Relaxed structures: ZnGaNO

In ZnGaNO, one N atom in 8 was replaced by P, As or Se. All runs used one cell of 32 atoms, in which the atoms and the lattice relaxed.

ZnGaNO (Pca21), relaxed in HSE06:
{"group": "Pca2_1", "cell": {"a": 5.574, "b": 6.428, "c": 5.208}, "sites": [["Ga", "4a", 0.0876, 0.6164, 0.5009], ["N", "4a", 0.0909, 0.6178, 0.8698], ["O", "4a", 0.0731, 0.1332, 0.8915], ["Zn", "4a", 0.079, 0.1338, 0.5]]}

ZnGaNO (Pca21), relaxed in r2SCAN50:
{"group": "Pca2_1", "cell": {"a": 5.516, "b": 6.357, "c": 5.142}, "sites": [["Ga", "4a", 0.0874, 0.6166, 0.5002], ["N", "4a", 0.091, 0.6178, 0.8696], ["O", "4a", 0.073, 0.1334, 0.8919], ["Zn", "4a", 0.08, 0.133, 0.5005]]}

P substituting for N in ZnGaNO (Pca21), 1 in 8, relaxed in r2SCAN:
32
Lattice="-5.6328 0.0053 -5.2982 5.6273 -0.0084 -5.2924 0.0106 -6.4664 5.2934" pbc="T T T"
Zn -0.384 -0.883 -8.045
N -0.519 -4.04 -6.07
N 2.343 -2.489 -6.072
O -0.429 -0.835 -6.021
Ga 0.486 -2.472 -5.552
Zn 0.465 -5.569 -5.267
Zn 3.213 -0.9 -5.252
Zn -2.33 -0.842 -5.271
N -5.078 -2.49 -3.378
N -2.343 -4.086 -3.339
N 3.364 -4.009 -3.339
P 0.452 -2.327 -3.324
O 0.427 -5.624 -3.236
O -2.489 -0.798 -3.233
O 3.313 -0.845 -3.218
Ga -3.266 -2.498 -2.708
Zn -3.297 -5.66 -2.624
Zn 2.333 -5.55 -2.623
Ga -0.595 -4.152 -2.546
Ga 2.529 -2.468 -2.533
Zn -0.653 -0.612 -2.448
O -3.227 -5.608 -0.566
O 2.405 -5.629 -0.575
N -0.52 -4.048 -0.627
N 2.375 -2.487 -0.613
O -0.434 -0.838 -0.459
Zn 0.452 -5.654 0.02
Ga -2.337 -3.983 0.02
Ga 3.347 -4.039 0.031
Ga 0.518 -2.5 -0.021
O 0.421 -5.585 2.058
Ga -0.458 -3.992 2.592

P substituting for N in ZnGaNO (Pca21), 1 in 8, relaxed in PBEsol:
32
Lattice="-5.6261 0.0045 -5.2956 5.6219 -0.0104 -5.2912 0.0106 -6.4593 5.2897" pbc="T T T"
Zn -0.382 -0.888 -8.042
N -0.515 -4.043 -6.068
N 2.343 -2.485 -6.07
O -0.432 -0.83 -6.019
Ga 0.485 -2.471 -5.552
Zn 0.466 -5.562 -5.266
Zn 3.206 -0.904 -5.25
Zn -2.327 -0.846 -5.267
N -5.073 -2.484 -3.377
N -2.341 -4.086 -3.337
N 3.359 -4.011 -3.338
P 0.449 -2.32 -3.322
O 0.433 -5.624 -3.24
O -2.483 -0.792 -3.236
O 3.311 -0.839 -3.223
Ga -3.26 -2.495 -2.708
Zn -3.29 -5.654 -2.622
Zn 2.334 -5.543 -2.621
Ga -0.591 -4.152 -2.546
Ga 2.529 -2.466 -2.533
Zn -0.655 -0.611 -2.443
O -3.225 -5.609 -0.571
O 2.398 -5.629 -0.579
N -0.517 -4.049 -0.625
N 2.375 -2.481 -0.612
O -0.438 -0.831 -0.459
Zn 0.451 -5.648 0.021
Ga -2.336 -3.981 0.02
Ga 3.344 -4.037 0.03
Ga 0.516 -2.496 -0.025
O 0.426 -5.588 2.054
Ga -0.456 -3.99 2.589

P substituting for N in ZnGaNO (Pca21), 1 in 8, relaxed in r2SCAN+rVV10:
32
Lattice="-5.6169 0.0058 -5.2854 5.6112 -0.0096 -5.2794 0.0117 -6.4469 5.28" pbc="T T T"
Zn -0.382 -0.88 -8.028
N -0.516 -4.032 -6.057
N 2.338 -2.482 -6.059
O -0.429 -0.831 -6.01
Ga 0.484 -2.465 -5.541
Zn 0.467 -5.553 -5.253
Zn -2.319 -0.838 -5.256
Zn 3.203 -0.899 -5.236
N -5.062 -2.481 -3.371
N -2.336 -4.077 -3.332
N 3.354 -3.999 -3.332
P 0.448 -2.314 -3.316
O 0.428 -5.607 -3.23
O -2.484 -0.792 -3.227
O 3.305 -0.84 -3.211
Ga -3.255 -2.49 -2.704
Zn -3.289 -5.647 -2.615
Zn 2.326 -5.533 -2.614
Ga -0.592 -4.14 -2.54
Ga 2.523 -2.46 -2.527
Zn -0.657 -0.605 -2.435
O -3.217 -5.594 -0.566
O 2.398 -5.616 -0.575
N -0.516 -4.038 -0.625
N 2.371 -2.479 -0.611
O -0.434 -0.834 -0.454
Zn 0.453 -5.64 0.022
Ga -2.33 -3.972 0.019
Ga 3.338 -4.03 0.031
Ga 0.517 -2.492 -0.023
O 0.421 -5.571 2.052
Ga -0.456 -3.98 2.583

P substituting for N in ZnGaNO (Pca21), 1 in 8, relaxed in HSE06:
32
Lattice="-5.6476 0.0046 -5.3023 5.6425 -0.0065 -5.2968 0.009 -6.4847 5.2984" pbc="T T T"
Zn -0.388 -0.884 -8.051
N -0.524 -4.047 -6.076
N 2.346 -2.499 -6.077
O -0.427 -0.842 -6.02
Ga 0.487 -2.481 -5.565
Zn 0.463 -5.582 -5.271
Zn 3.222 -0.902 -5.258
Zn -2.338 -0.847 -5.275
N -5.091 -2.499 -3.379
N -2.347 -4.092 -3.342
N 3.375 -4.016 -3.341
P 0.459 -2.342 -3.33
O 0.422 -5.636 -3.232
O 3.317 -0.852 -3.216
O -2.495 -0.805 -3.23
Ga -3.276 -2.506 -2.71
Zn -3.305 -5.673 -2.627
Zn 2.338 -5.564 -2.628
Ga -0.6 -4.161 -2.547
Ga 2.54 -2.477 -2.534
Zn -0.65 -0.616 -2.454
O -3.235 -5.619 -0.562
O 2.413 -5.639 -0.572
N -0.525 -4.054 -0.627
N 2.377 -2.496 -0.613
O -0.433 -0.844 -0.459
Zn 0.452 -5.666 0.018
Ga -2.344 -3.992 0.02
Ga 3.355 -4.046 0.03
Ga 0.517 -2.508 -0.022
O 0.419 -5.597 2.064
Ga -0.46 -4.002 2.591

P substituting for N in ZnGaNO (Pca21), 1 in 8, relaxed in r2SCAN50:
32
Lattice="-5.5889 0.0062 -5.2392 5.5827 -0.0059 -5.2326 0.0101 -6.4131 5.236" pbc="T T T"
Zn -0.389 -0.865 -7.957
N -0.521 -4.002 -6.006
N 2.321 -2.472 -6.007
O -0.421 -0.834 -5.953
Ga 0.481 -2.452 -5.509
Zn 0.464 -5.524 -5.201
Zn 3.192 -0.888 -5.188
Zn -2.306 -0.83 -5.209
N -2.322 -4.047 -3.302
N 3.34 -3.969 -3.302
N -5.036 -2.471 -3.337
P 0.453 -2.31 -3.292
O 0.415 -5.568 -3.19
O -2.471 -0.796 -3.19
O 3.282 -0.845 -3.172
Ga -3.24 -2.476 -2.683
Zn -3.277 -5.616 -2.591
Zn 2.306 -5.506 -2.593
Ga -0.596 -4.115 -2.516
Ga 2.515 -2.448 -2.502
Zn -0.652 -0.595 -2.416
O -3.2 -5.554 -0.552
O 2.39 -5.577 -0.563
N -0.518 -4.009 -0.618
N 2.352 -2.47 -0.604
O -0.427 -0.837 -0.447
Zn 0.454 -5.61 0.021
Ga 3.319 -4.004 0.028
Ga -2.319 -3.948 0.017
Ga 0.512 -2.478 -0.021
O 0.414 -5.531 2.04
Ga -0.455 -3.957 2.556

As substituting for N in ZnGaNO (Pca21), 1 in 8, relaxed in r2SCAN:
32
Lattice="-5.6458 0.007 -5.3144 5.6403 -0.0125 -5.3085 0.014 -6.4767 5.3081" pbc="T T T"
Zn -0.372 -0.888 -8.092
N -0.52 -4.059 -6.105
N 2.358 -2.502 -6.106
O -0.43 -0.836 -6.066
Ga 0.489 -2.48 -5.623
Zn 0.474 -5.575 -5.279
Zn 3.212 -0.913 -5.258
Zn -2.326 -0.842 -5.282
N -2.353 -4.109 -3.35
N 3.379 -4.019 -3.351
N -5.08 -2.496 -3.394
As 0.441 -2.296 -3.336
O 0.432 -5.633 -3.249
O -2.513 -0.788 -3.244
O 3.336 -0.847 -3.226
Ga -3.263 -2.505 -2.728
Zn -3.31 -5.682 -2.63
Zn 2.332 -5.55 -2.629
Ga -0.613 -4.188 -2.538
Ga 2.574 -2.474 -2.521
Zn -0.705 -0.549 -2.409
O -3.23 -5.619 -0.567
O 2.414 -5.646 -0.578
N -0.52 -4.065 -0.619
N 2.395 -2.497 -0.602
O -0.438 -0.837 -0.435
Zn 0.456 -5.676 0.022
Ga 3.362 -4.058 0.035
Ga -2.342 -3.99 0.021
Ga 0.525 -2.509 -0.025
O 0.424 -5.59 2.062
Ga -0.452 -3.998 2.586

As substituting for N in ZnGaNO (Pca21), 1 in 8, relaxed in PBEsol:
32
Lattice="-5.6387 0.006 -5.3116 5.6347 -0.0154 -5.3074 0.0143 -6.4691 5.3037" pbc="T T T"
Zn -0.369 -0.893 -8.089
N -0.516 -4.063 -6.103
N 2.359 -2.498 -6.105
O -0.434 -0.831 -6.065
Ga 0.489 -2.48 -5.625
Zn 0.476 -5.568 -5.28
Zn 3.203 -0.917 -5.256
Zn -2.322 -0.846 -5.279
N 3.375 -4.022 -3.35
N -5.074 -2.49 -3.394
O 0.439 -5.634 -3.254
N -2.35 -4.11 -3.348
As 0.438 -2.287 -3.335
O -2.507 -0.781 -3.248
O 3.334 -0.841 -3.231
Ga -3.255 -2.503 -2.729
Zn -3.303 -5.677 -2.628
Zn 2.333 -5.543 -2.627
Ga -0.608 -4.189 -2.538
Ga 2.575 -2.473 -2.521
Zn -0.71 -0.546 -2.4
O -3.228 -5.62 -0.572
O 2.407 -5.646 -0.582
N -0.517 -4.066 -0.618
N 2.395 -2.492 -0.601
O -0.443 -0.83 -0.435
Zn 0.454 -5.67 0.023
Ga 3.36 -4.057 0.034
Ga -2.341 -3.988 0.021
Ga 0.524 -2.506 -0.031
O 0.429 -5.593 2.057
Ga -0.449 -3.996 2.582

As substituting for N in ZnGaNO (Pca21), 1 in 8, relaxed in r2SCAN+rVV10:
32
Lattice="-5.6293 0.0077 -5.3012 5.6235 -0.0141 -5.295 0.0154 -6.4568 5.2941" pbc="T T T"
Zn -0.37 -0.885 -8.074
N -0.518 -4.051 -6.091
N 2.353 -2.494 -6.093
O -0.43 -0.832 -6.055
Ga 0.488 -2.473 -5.612
Zn 0.477 -5.559 -5.265
Zn -2.314 -0.838 -5.267
Zn 3.201 -0.912 -5.241
N -5.063 -2.487 -3.387
N -2.346 -4.1 -3.342
N 3.368 -4.008 -3.344
As 0.437 -2.283 -3.328
O 0.434 -5.616 -3.243
O -2.507 -0.782 -3.238
O 3.327 -0.842 -3.218
Ga -3.25 -2.497 -2.724
Zn -3.302 -5.668 -2.621
Zn 2.324 -5.533 -2.62
Ga -0.609 -4.177 -2.532
Ga 2.567 -2.466 -2.515
Zn -0.71 -0.542 -2.395
O -3.22 -5.604 -0.567
O 2.407 -5.632 -0.578
N -0.516 -4.055 -0.617
N 2.39 -2.489 -0.6
O -0.438 -0.833 -0.43
Zn 0.457 -5.662 0.025
Ga -2.335 -3.978 0.02
Ga 3.354 -4.049 0.034
Ga 0.524 -2.501 -0.028
O 0.425 -5.575 2.055
Ga -0.449 -3.986 2.576

As substituting for N in ZnGaNO (Pca21), 1 in 8, relaxed in HSE06:
32
Lattice="-5.6607 0.0062 -5.3189 5.6556 -0.0104 -5.3135 0.0122 -6.4947 5.3136" pbc="T T T"
Zn -0.376 -0.888 -8.098
N -0.526 -4.065 -6.111
N 2.361 -2.51 -6.112
O -0.429 -0.842 -6.066
Ga 0.49 -2.489 -5.637
Zn 0.472 -5.587 -5.283
Zn 3.22 -0.915 -5.264
Zn -2.335 -0.846 -5.286
N -2.357 -4.115 -3.353
N 3.391 -4.025 -3.354
N -5.093 -2.505 -3.395
As 0.449 -2.312 -3.343
O 0.426 -5.645 -3.246
O 3.341 -0.854 -3.224
O -2.518 -0.795 -3.241
Ga -3.273 -2.513 -2.73
Zn -3.318 -5.694 -2.634
Zn 2.336 -5.564 -2.634
Ga -0.618 -4.197 -2.539
Ga 2.585 -2.483 -2.522
Zn -0.699 -0.557 -2.417
O 2.422 -5.654 -0.574
O -3.239 -5.629 -0.562
N -0.526 -4.071 -0.619
N 2.397 -2.506 -0.602
O -0.438 -0.843 -0.437
Zn 0.456 -5.688 0.021
Ga 3.37 -4.064 0.034
Ga -2.35 -3.999 0.021
Ga 0.524 -2.516 -0.026
O 0.422 -5.601 2.068
Ga -0.454 -4.009 2.585

As substituting for N in ZnGaNO (Pca21), 1 in 8, relaxed in r2SCAN50:
32
Lattice="-5.601 0.008 -5.2547 5.5944 -0.0093 -5.2477 0.0133 -6.4223 5.2503" pbc="T T T"
Zn -0.378 -0.869 -8.001
N -0.522 -4.018 -6.039
N 2.335 -2.483 -6.039
O -0.422 -0.834 -5.996
Ga 0.484 -2.459 -5.576
Zn 0.472 -5.528 -5.212
Zn 3.19 -0.9 -5.193
Zn -2.303 -0.829 -5.22
N -5.038 -2.476 -3.352
N -2.331 -4.068 -3.312
N 3.354 -3.977 -3.313
As 0.443 -2.283 -3.305
O 0.419 -5.576 -3.202
O -2.492 -0.786 -3.199
O 3.303 -0.847 -3.179
Ga -3.236 -2.483 -2.702
Zn -3.29 -5.635 -2.597
Zn 2.304 -5.505 -2.599
Ga -0.613 -4.149 -2.507
Ga 2.556 -2.453 -2.49
Zn -0.697 -0.541 -2.382
O -3.203 -5.563 -0.552
O 2.399 -5.591 -0.565
N -0.519 -4.024 -0.61
N 2.37 -2.479 -0.594
O -0.431 -0.836 -0.427
Zn 0.458 -5.63 0.024
Ga -2.324 -3.954 0.018
Ga 3.334 -4.021 0.032
Ga 0.519 -2.486 -0.024
O 0.416 -5.535 2.044
Ga -0.449 -3.963 2.55

Se substituting for N in ZnGaNO (Pca21), 1 in 8, relaxed in r2SCAN:
32
Lattice="-5.6599 0.004 -5.3342 5.6543 -0.0053 -5.3283 0.0082 -6.5014 5.3305" pbc="T T T"
Zn -0.385 -0.881 -8.113
N -0.526 -4.061 -6.111
N 2.356 -2.496 -6.107
O -0.43 -0.842 -6.056
Ga 0.485 -2.48 -5.719
Zn 0.475 -5.604 -5.312
Zn 3.231 -0.89 -5.293
Zn -2.356 -0.833 -5.308
N -2.351 -4.097 -3.366
N 3.374 -4.028 -3.362
N -5.102 -2.513 -3.388
Se 0.452 -2.337 -3.351
O 0.429 -5.642 -3.262
O -2.489 -0.821 -3.264
O 3.314 -0.848 -3.242
Ga -3.278 -2.51 -2.723
Zn -3.323 -5.68 -2.635
Zn 2.347 -5.589 -2.631
Ga -0.657 -4.276 -2.518
Ga 2.653 -2.476 -2.505
Zn -0.729 -0.511 -2.402
O 2.414 -5.65 -0.579
O -3.24 -5.626 -0.576
N -0.525 -4.061 -0.628
N 2.382 -2.501 -0.615
O -0.424 -0.857 -0.466
Zn 0.46 -5.681 0.018
Ga 3.357 -4.067 0.031
Ga -2.353 -4.004 0.025
Ga 0.522 -2.515 -0.004
O 0.417 -5.633 2.069
Ga -0.459 -4.03 2.602

Se substituting for N in ZnGaNO (Pca21), 1 in 8, relaxed in PBEsol:
32
Lattice="-5.6525 0.003 -5.3318 5.6475 -0.0071 -5.3265 0.0083 -6.4921 5.3266" pbc="T T T"
Zn -0.384 -0.885 -8.106
N -0.523 -4.064 -6.108
N 2.356 -2.491 -6.104
O -0.436 -0.834 -6.053
Ga 0.483 -2.477 -5.718
Zn 0.475 -5.595 -5.311
Zn 3.222 -0.893 -5.291
Zn -2.353 -0.837 -5.306
N -2.349 -4.097 -3.364
N 3.369 -4.03 -3.361
N -5.097 -2.506 -3.388
O 0.437 -5.643 -3.267
Se 0.45 -2.331 -3.349
O -2.483 -0.814 -3.268
O 3.312 -0.839 -3.248
Ga -3.271 -2.506 -2.722
Zn -3.316 -5.672 -2.633
Zn 2.348 -5.58 -2.628
Ga -0.651 -4.274 -2.518
Ga 2.652 -2.473 -2.505
Zn -0.728 -0.512 -2.399
O -3.239 -5.627 -0.58
O 2.406 -5.649 -0.583
N -0.522 -4.061 -0.626
N 2.381 -2.494 -0.613
O -0.43 -0.849 -0.466
Zn 0.459 -5.672 0.018
Ga 3.353 -4.063 0.03
Ga -2.352 -4.001 0.025
Ga 0.52 -2.51 -0.009
O 0.423 -5.634 2.064
Ga -0.457 -4.027 2.6

Se substituting for N in ZnGaNO (Pca21), 1 in 8, relaxed in r2SCAN+rVV10:
32
Lattice="-5.6436 0.0045 -5.3208 5.6374 -0.006 -5.3142 0.0091 -6.4815 5.3166" pbc="T T T"
Zn -0.384 -0.877 -8.094
N -0.524 -4.052 -6.096
N 2.351 -2.488 -6.092
O -0.431 -0.837 -6.044
Ga 0.483 -2.472 -5.706
Zn 0.477 -5.587 -5.297
Zn 3.221 -0.887 -5.276
Zn -2.346 -0.829 -5.294
N -2.344 -4.087 -3.358
N 3.363 -4.018 -3.354
N -5.086 -2.505 -3.38
O 0.432 -5.625 -3.256
Se 0.448 -2.324 -3.343
O -2.483 -0.816 -3.259
O 3.306 -0.842 -3.235
Ga -3.266 -2.501 -2.718
Zn -3.315 -5.665 -2.627
Zn 2.34 -5.573 -2.622
Ga -0.653 -4.264 -2.511
Ga 2.645 -2.468 -2.498
Zn -0.733 -0.504 -2.389
O -3.23 -5.611 -0.576
O 2.406 -5.636 -0.579
N -0.521 -4.05 -0.625
N 2.376 -2.493 -0.612
O -0.423 -0.854 -0.461
Zn 0.461 -5.666 0.02
Ga 3.348 -4.057 0.03
Ga -2.347 -3.992 0.025
Ga 0.521 -2.507 -0.005
O 0.418 -5.619 2.062
Ga -0.457 -4.019 2.594

Se substituting for N in ZnGaNO (Pca21), 1 in 8, relaxed in HSE06:
32
Lattice="-5.6756 0.0011 -5.3381 5.6698 -0.0037 -5.332 0.0057 -6.5216 5.3334" pbc="T T T"
Zn -0.39 -0.885 -8.124
N -0.531 -4.066 -6.115
N 2.357 -2.507 -6.112
O -0.428 -0.851 -6.058
Ga 0.485 -2.489 -5.731
Zn 0.473 -5.621 -5.317
Zn 3.242 -0.893 -5.3
Zn -2.368 -0.84 -5.314
N -2.354 -4.106 -3.367
N 3.384 -4.037 -3.364
N -5.117 -2.53 -3.387
Se 0.458 -2.353 -3.358
O 0.421 -5.657 -3.255
O -2.499 -0.834 -3.264
O 3.317 -0.857 -3.236
Ga -3.289 -2.522 -2.726
Zn -3.333 -5.697 -2.641
Zn 2.352 -5.607 -2.636
Ga -0.66 -4.284 -2.52
Ga 2.66 -2.487 -2.506
Zn -0.725 -0.518 -2.411
O 2.42 -5.661 -0.573
O -3.246 -5.638 -0.573
N -0.53 -4.068 -0.63
N 2.383 -2.512 -0.617
O -0.421 -0.864 -0.467
Zn 0.458 -5.696 0.013
Ga 3.366 -4.075 0.03
Ga -2.361 -4.014 0.024
Ga 0.521 -2.523 -0.003
O 0.415 -5.646 2.07
Ga -0.464 -4.044 2.603
